Cubic Co4MnFe3 from first principles

Co4MnFe3 was derived from CoFe (Pm-3m) by replacing 25% of the Fe by Mn in an ordered pattern.

Method
Our DFT code relaxed the cell in r2SCAN, with our DFT code's soft PAW datasets, plane waves to 500 eV, Gaussian smearing of 0.1 eV. That geometry also served for PBEsol+SOC (VASP). A copy was also relaxed with the hybrid HSE06 (our DFT code) and PBEsol (our DFT code).

Computing times, on virtual CPUs of a shared AMD EPYC server
Method | k-points | One run
r2SCAN (our DFT code) | 9×9×9 | 66 s on 1 CPU
PBEsol (our DFT code) | 9×9×9 | 48 s on 1 CPU
PBEsol+SOC (VASP) | 9×9×9 | not given
r2SCAN+rVV10 (our DFT code) | 9×9×9 | 71 s on 2 CPUs
HSE06 (our DFT code) | 7×7×7 | 36 s on 12 CPUs
PBEsol+DMFT (w2dynamics) | 14×14×14 | not given
One run is the wall time to compute the 8-atom cell from scratch, at fixed geometry with those k-points, plus any analysis of its bands, orbitals and charges, which differs between methods. DMFT's k-points and times are for primitive cells, which can have fewer atoms, and one run covers its bands and all the iterations of its loop.

r2SCAN tends to overstate a metal's moments. The formation energy's elemental references include antiferromagnetic fcc Mn. HSE06 tends to make a metal's bands too wide and its moments too large, so a GGA is often nearer to measurement. The density of states is a broadened average over interpolated bands, and can be 20% or more from the value at the Fermi level itself. The spins were started parallel, and another order may lie lower.

Structure
{"space_group": "Im-3m (No. 229)", "abc_angstrom": [5.686, 5.686, 5.686], "angles": [90, 90, 90], "sites": [["Mn", "2a", 0, 0, 0], ["Fe", "6b", 0, 0, 0.5], ["Co", "8c", 0.25, 0.25, 0.25]]}

Stability
At 0 K, r2SCAN finds no imaginary vibration at the zone centre.

Properties
Property | r2SCAN | HSE06 | PBEsol | PBEsol+SOC
Formation energy (eV/atom) | −0.250 | −0.384 | −0.023 | n/a
Spin moment per atom (μB) | 2.36 | 2.38 | 2.26 | 2.27
Volume per atom (Å³) | 11.49 | 11.84 | 11.09 | n/a
Bulk modulus (GPa) | n/a | 159 | 216 | n/a
Density of states within 0.4 eV of E_F (states/eV per atom) | 0.23 | 0.16 | 0.66 | 0.65
Shear modulus (GPa) | n/a | 123 | 114 | n/a
Debye temperature from elasticity (K) | n/a | 563 | 543 | n/a

It has no band gap in r2SCAN. It has none in HSE06 either. The force field MEAM disagrees on the shear modulus, giving 74 GPa. LDA in the program GPAW has no result, as it didn't converge within the allowed steps. Dynamical mean-field theory (PBEsol+DMFT in w2dynamics; U = 7.3 eV and J = 0.88 eV on Co d; U = 6.6 eV and J = 0.82 eV on Fe d; U = 6 eV and J = 0.76 eV on Mn d) describes the paramagnet at 600 K. Such results depend on U and J. The paramagnet is a bad metal, in which d electrons of Mn and Fe scatter too strongly to form quasiparticles, so it has no mass enhancement. It has unscreened d moments of up to 3.4 μB.